Relaxed structures: CoCu2Al

In CoCu2Al, every Al atom was replaced by Ti, Ga, In or Sn. Each began in the structure of CoCu2Al, and the atoms and the lattice relaxed within its symmetry.

CoCu2Al (P4mm), spin-polarized, relaxed in PBE (CP2K):
{"group": "P4mm", "cell": {"a": 2.94, "c": 5.577}, "sites": [["Al", "1b", 0.5, 0.5, 0.2337], ["Co", "1a", 0, 0, 0.0083], ["Cu", "1a", 0, 0, 0.5052], ["Cu", "1b", 0.5, 0.5, 0.7528]]}

CoCu2Sn (P4mm), spin-polarized, relaxed in PBE (CP2K):
{"group": "P4mm", "cell": {"a": 3.223, "c": 5.617}, "sites": [["Co", "1a", 0, 0, 0.9869], ["Cu", "1a", 0, 0, 0.5381], ["Cu", "1b", 0.5, 0.5, 0.7425], ["Sn", "1b", 0.5, 0.5, 0.2325]]}

CoCu2Ga (P4mm), held on the lattice of CoCu2Al, spin-polarized, relaxed in PBEsol (VASP):
{"group": "P4mm", "cell": {"a": 2.906, "c": 5.444}, "sites": [["Co", "1a", 0, 0, 0.0057], ["Cu", "1a", 0, 0, 0.508], ["Cu", "1b", 0.5, 0.5, 0.7508], ["Ga", "1b", 0.5, 0.5, 0.2355]]}
